Relaxed structures: In2AlNSb2

One point defect at a time was put into In2AlNSb2: Al vacancy; In vacancy (3-fold site); In vacancy (4-fold site). The perfect cell has 24 atoms. Its lattice was held, and the atoms relaxed.

A neutral Al vacancy in In2AlNSb2 (P3m1), 24-atom cell, relaxed in PBEsol (VASP):
{"group": "P3m1", "cell": {"a": 8.266, "c": 10.382}, "sites": [["Al", "3d", 0.3443, 0.1721, 0.9515], ["In", "1a", 0, 0, 0.3198], ["In", "1c", "2/3", "1/3", 0.7223], ["In", "3d", 0.1778, 0.3555, 0.7296], ["In", "3d", 0.5003, 0.0005, 0.3073], ["N", "1b", "1/3", "2/3", 0.7622], ["N", "3d", 0.3437, 0.1718, 0.7724], ["Sb", "1a", 0, 0, 0.0518], ["Sb", "1c", "2/3", "1/3", 0.4432], ["Sb", "3d", 0.0576, 0.5288, 0.0407], ["Sb", "3d", 0.1695, 0.339, 0.45]]}

A neutral In vacancy (3-fold site) in In2AlNSb2 (P3m1), 24-atom cell, relaxed in PBEsol (VASP):
23
Lattice="8.2658 0 0 -4.1329 7.1584 0 0 0 10.3819" pbc="T T T"
Sb 0.003 2.386 0.445
Sb 4.1 2.386 0.445
Sb -2.081 6.036 0.671
Sb 2.052 6.022 0.728
In 0.229 2.255 3.241
In 3.875 2.254 3.242
In -2.082 6.281 3.444
In 2.052 6.098 3.493
Sb -0.081 4.695 4.589
Sb 4.184 4.694 4.589
Sb 6.185 1.46 4.689
Sb 2.052 1.33 5.176
In 6.184 0.269 7.284
In -0.062 4.756 7.447
In 4.163 4.755 7.447
N 2.051 4.095 7.947
N -2.082 4.01 8.03
N 0.177 6.847 7.967
N 3.925 6.847 7.967
Al 2.051 3.703 9.702
Al -0.022 7.104 9.741
Al 4.125 7.104 9.74
Al -2.082 3.693 9.81

A neutral In vacancy (4-fold site) in In2AlNSb2 (P3m1), 24-atom cell, relaxed in PBEsol (VASP):
{"group": "P3m1", "cell": {"a": 8.266, "c": 10.382}, "sites": [["Al", "1b", "1/3", "2/3", 0.9403], ["Al", "3d", 0.3169, 0.1584, 0.9466], ["In", "1c", "2/3", "1/3", 0.7233], ["In", "3d", 0.0201, 0.5101, 0.3296], ["In", "3d", 0.1672, 0.3345, 0.707], ["N", "1b", "1/3", "2/3", 0.7603], ["N", "3d", 0.3376, 0.1688, 0.7686], ["Sb", "1a", 0, 0, 0.0849], ["Sb", "1c", "2/3", "1/3", 0.4465], ["Sb", "3d", 0.1286, 0.2571, 0.4338], ["Sb", "3d", 0.5003, 0.0007, 0.0567]]}
